Relaxed structures: WV2S4Se2

In WV2S4Se2, every V atom was replaced by Nb or Sn. Each began in the structure of WV2S4Se2, and the atoms and the lattice relaxed within its symmetry.

WV2S4Se2 (P3m1), spin-polarized, unstable to distortion according to a learned potential, relaxed in rev-vdW-DF2 (VASP):
{"group": "P3m1", "cell": {"a": 3.213, "c": 18.917}, "sites": [["S", "1a", 0, 0, 0.2363], ["S", "1a", 0, 0, 0.3915], ["S", "1b", "1/3", "2/3", 0.0795], ["S", "1b", "1/3", "2/3", 0.9241], ["Se", "1b", "1/3", "2/3", 0.5515], ["Se", "1b", "1/3", "2/3", 0.7336], ["V", "1a", 0, 0, 0.002], ["V", "1b", "1/3", "2/3", 0.3137], ["W", "1a", 0, 0, 0.6425]]}

WV2S4Se2 (P3m1), spin-polarized, unstable to distortion according to a learned potential, relaxed in BEEF-vdW (VASP):
{"group": "P3m1", "cell": {"a": 3.246, "c": 20.316}, "sites": [["S", "1a", 0, 0, 0.2419], ["S", "1a", 0, 0, 0.3872], ["S", "1b", "1/3", "2/3", 0.0702], ["S", "1b", "1/3", "2/3", 0.9248], ["Se", "1b", "1/3", "2/3", 0.5616], ["Se", "1b", "1/3", "2/3", 0.7308], ["V", "1a", 0, 0, 0.9976], ["V", "1b", "1/3", "2/3", 0.3144], ["W", "1a", 0, 0, 0.6462]]}

WNb2S4Se2 (P3m1), unstable to distortion according to a learned potential, relaxed in rev-vdW-DF2 (VASP):
{"group": "P3m1", "cell": {"a": 3.317, "c": 19.154}, "sites": [["Nb", "1a", 0, 0, 0.9984], ["Nb", "1b", "1/3", "2/3", 0.3161], ["S", "1a", 0, 0, 0.2345], ["S", "1a", 0, 0, 0.3983], ["S", "1b", "1/3", "2/3", 0.0802], ["S", "1b", "1/3", "2/3", 0.9164], ["Se", "1b", "1/3", "2/3", 0.5558], ["Se", "1b", "1/3", "2/3", 0.7313], ["W", "1a", 0, 0, 0.6436]]}

WNb2S4Se2 (P3m1), unstable to distortion according to a learned potential, relaxed in BEEF-vdW (VASP):
{"group": "P3m1", "cell": {"a": 3.345, "c": 20.32}, "sites": [["Nb", "1a", 0, 0, 0.9955], ["Nb", "1b", "1/3", "2/3", 0.3167], ["S", "1a", 0, 0, 0.2399], ["S", "1a", 0, 0, 0.3939], ["S", "1b", "1/3", "2/3", 0.0725], ["S", "1b", "1/3", "2/3", 0.9184], ["Se", "1b", "1/3", "2/3", 0.5631], ["Se", "1b", "1/3", "2/3", 0.7287], ["W", "1a", 0, 0, 0.6459]]}

WSn2S4Se2 (P3m1), unstable to distortion according to a learned potential, relaxed in rev-vdW-DF2 (VASP):
{"group": "P3m1", "cell": {"a": 3.504, "c": 19.018}, "sites": [["S", "1a", 0, 0, 0.2305], ["S", "1a", 0, 0, 0.4023], ["S", "1b", "1/3", "2/3", 0.0867], ["S", "1b", "1/3", "2/3", 0.9149], ["Se", "1b", "1/3", "2/3", 0.5561], ["Se", "1b", "1/3", "2/3", 0.726], ["Sn", "1a", 0, 0, 0.001], ["Sn", "1b", "1/3", "2/3", 0.3161], ["W", "1a", 0, 0, 0.641]]}

WSn2S4Se2 (P3m1), unstable to distortion according to a learned potential, relaxed in BEEF-vdW (VASP):
{"group": "P3m1", "cell": {"a": 3.533, "c": 20.576}, "sites": [["S", "1a", 0, 0, 0.24], ["S", "1a", 0, 0, 0.3983], ["S", "1b", "1/3", "2/3", 0.0731], ["S", "1b", "1/3", "2/3", 0.9147], ["Se", "1b", "1/3", "2/3", 0.5665], ["Se", "1b", "1/3", "2/3", 0.7238], ["Sn", "1a", 0, 0, 0.994], ["Sn", "1b", "1/3", "2/3", 0.319], ["W", "1a", 0, 0, 0.6451]]}

WSn2S4Se2 (P3m1), held on the lattice of WV2S4Se2, relaxed in r2SCAN+D3(BJ) (VASP):
{"group": "P3m1", "cell": {"a": 3.217, "c": 19.102}, "sites": [["S", "1a", 0, 0, 0.2302], ["S", "1a", 0, 0, 0.4035], ["S", "1b", "1/3", "2/3", 0.0843], ["S", "1b", "1/3", "2/3", 0.9109], ["Se", "1b", "1/3", "2/3", 0.5552], ["Se", "1b", "1/3", "2/3", 0.7323], ["Sn", "1a", 0, 0, 0.9977], ["Sn", "1b", "1/3", "2/3", 0.3168], ["W", "1a", 0, 0, 0.6437]]}

WSn2S4Se2 (P3m1), held on the lattice of WV2S4Se2, relaxed in rev-vdW-DF2 (VASP):
{"group": "P3m1", "cell": {"a": 3.213, "c": 18.916}, "sites": [["S", "1a", 0, 0, 0.2258], ["S", "1a", 0, 0, 0.406], ["S", "1b", "1/3", "2/3", 0.0894], ["S", "1b", "1/3", "2/3", 0.9079], ["Se", "1b", "1/3", "2/3", 0.5529], ["Se", "1b", "1/3", "2/3", 0.7342], ["Sn", "1a", 0, 0, 0.9986], ["Sn", "1b", "1/3", "2/3", 0.3161], ["W", "1a", 0, 0, 0.6436]]}

WSn2S4Se2 (P3m1), held on the lattice of WV2S4Se2, relaxed in BEEF-vdW (VASP):
{"group": "P3m1", "cell": {"a": 3.245, "c": 20.315}, "sites": [["S", "1a", 0, 0, 0.2348], ["S", "1a", 0, 0, 0.4005], ["S", "1b", "1/3", "2/3", 0.0791], ["S", "1b", "1/3", "2/3", 0.9132], ["Se", "1b", "1/3", "2/3", 0.5599], ["Se", "1b", "1/3", "2/3", 0.7289], ["Sn", "1a", 0, 0, 0.9962], ["Sn", "1b", "1/3", "2/3", 0.3175], ["W", "1a", 0, 0, 0.6444]]}
